BeHgZn3Te5 (Imm2)

The starting structure is that of ZnTe (F-43m), with 1/5 of the Zn replaced by Hg and 1/5 of the Zn replaced by Be in one ordered arrangement.

Structure relaxed by r2SCAN in the program VASP. Also run on that structure: the hybrid HSE06 (VASP). Relaxed separately: PBEsol (Quantum ESPRESSO).

Computing times, on virtual CPUs of a shared AMD EPYC server
Method | k-points | One run
r2SCAN (VASP) | 6×6×6 | not given
PBEsol (Quantum ESPRESSO) | 6×6×6 | 3.7 min on 8 CPUs
HSE06 (VASP) | 3×3×3 | not given
One run is the wall time to compute the 10-atom cell from scratch, at fixed geometry with those k-points, plus any analysis of its bands, orbitals and charges, which differs between methods.

Spin-orbit coupling is left out of the properties listed below, though the crystal holds Hg and Te.

Property | r2SCAN | HSE06 | PBEsol
Band gap (eV) | 1.34 | 1.79 | 0.90
Formation energy (eV/atom) | −0.446 | n/a | −0.302
Volume per atom (Å³) | 28.62 | n/a | 27.96
Harmonic-mean electron mass (m_e) | 0.115 | n/a | 0.084
Harmonic-mean hole mass (m_e) | 0.24 | n/a | 0.18

In r2SCAN the gap is direct; the valence edge is mainly Te p; the conduction edge is mainly Te s and Zn s.

At 0 K, PBEsol in the program VASP finds no imaginary vibration at the zone centre.

data_BeHgZn3Te5
_symmetry_space_group_name_H-M 'Imm2'
_symmetry_Int_Tables_number 44
_cell_length_a 4.305
_cell_length_b 4.305
_cell_length_c 30.889
_cell_angle_alpha 90
_cell_angle_beta 90
_cell_angle_gamma 90
loop_
_atom_site_label
_atom_site_fract_x
_atom_site_fract_y
_atom_site_fract_z
Be1 0 0 0.5017
Zn1 0 0 0.909
Zn2 0 0 0.6936
Zn3 0 0 0.0943
Te1 0 0.5 0.3599
Te2 0.5 0 0.2428
Te3 0 0.5 0.1439
Te4 0.5 0 0.0443
Te5 0.5 0 0.4592
Hg1 0 0 0.3013

Be has 4 Te at 2.52 Å; Zn has 4 Te at 2.63 to 2.65 Å; Hg has 4 Te at 2.81 Å.